Crystal record: BaNi2Ti2O7 (I4/mmm)

This crystal was modelled from BaNi2Sn2O7 (I4/mmm) by replacing Sn by Ti.

We optimised the atoms and lattice with plane-wave r2SCAN in our DFT code, keeping the symmetry. For comparison we relaxed it with the hybrid HSE06 (our DFT code) and PBEsol (our DFT code).

Computing times, on virtual CPUs of a shared AMD EPYC server
Method | k-points | One run
r2SCAN (our DFT code) | 7×7×7 | 98 s on 1 CPU
PBEsol (our DFT code) | 7×7×7 | 63 s on 1 CPU
MS0 (VASP) | 7×7×7 | not given
r2SCAN+rVV10 (our DFT code) | 7×7×7 | 47 s on 1 CPU
HSE06 (our DFT code) | 7×7×7 | 44 s on 12 CPUs
HISS (our DFT code) | 7×7×7 | 58 s on 12 CPUs
PBEsol+DMFT (w2dynamics) | 10×10×10 | not given
One run is the wall time to compute the 12-atom cell from scratch, at fixed geometry with those k-points, plus any analysis of its bands, orbitals and charges, which differs between methods. DMFT's k-points and times are for primitive cells, which can have fewer atoms, and one run covers its bands and all the iterations of its loop.

A machine-learned potential finds that this structure, once disturbed, distorts and gains at least 18 meV per atom. The density of states is a broadened average over interpolated bands, and can be 20% or more from the value at the Fermi level itself. Bulk BaNi2Ti2O7 was computed with parallel spins. At its relaxed geometry under PBEsol, the lower of two antiparallel starts ends about 200 meV per magnetic atom lower, so the moment, gap and stability given are not the ground state's.

Property | Method and value
Band gap (eV) | r2SCAN gives 0.76, HSE06 gives 2.31, PBEsol gives 0.00
Formation energy (eV/atom) | r2SCAN gives −2.592, HSE06 gives −2.597, PBEsol gives −2.281
Spin moment per atom (μB) | r2SCAN gives 0.33, HSE06 gives 0.33, PBEsol gives 0.30
Volume per atom (Å³) | r2SCAN gives 11.14, HSE06 gives 11.10, PBEsol gives 10.87
Density of states within 0.4 eV of E_F (states/eV per atom) | PBEsol gives 0.20

In r2SCAN the valence edge is mainly O p and Ni d; the conduction edge is mainly Ti d. The hybrid HISS in our DFT code disagrees on the band gap, giving 3.02 eV. Dynamical mean-field theory (PBEsol+DMFT in w2dynamics; U = 8.9 eV and J = 0.93 eV on Ni d; a static U of 8 eV on O p) describes the paramagnet at 600 K. Such results depend on U and J, and a gap is typically 0.6 eV off. The paramagnet is an insulator, whose states are 58% Ni d just below the gap and 1% just above. It has a gap of about 1.5 eV and unscreened d moments of up to 1.9 μB.

At 0 K, r2SCAN finds it unstable in this magnetic order.

data_BaNi2Ti2O7
_symmetry_space_group_name_H-M 'I4/mmm'
_symmetry_Int_Tables_number 139
_cell_length_a 4.025
_cell_length_b 4.025
_cell_length_c 16.505
_cell_angle_alpha 90
_cell_angle_beta 90
_cell_angle_gamma 90
loop_
_atom_site_label
_atom_site_fract_x
_atom_site_fract_y
_atom_site_fract_z
O1 0 0 0.5
O2 0 0 0.2637
O3 0 0.5 0.1211
Ni1 0 0.5 0.25
Ti1 0 0 0.3817
Ba1 0 0 0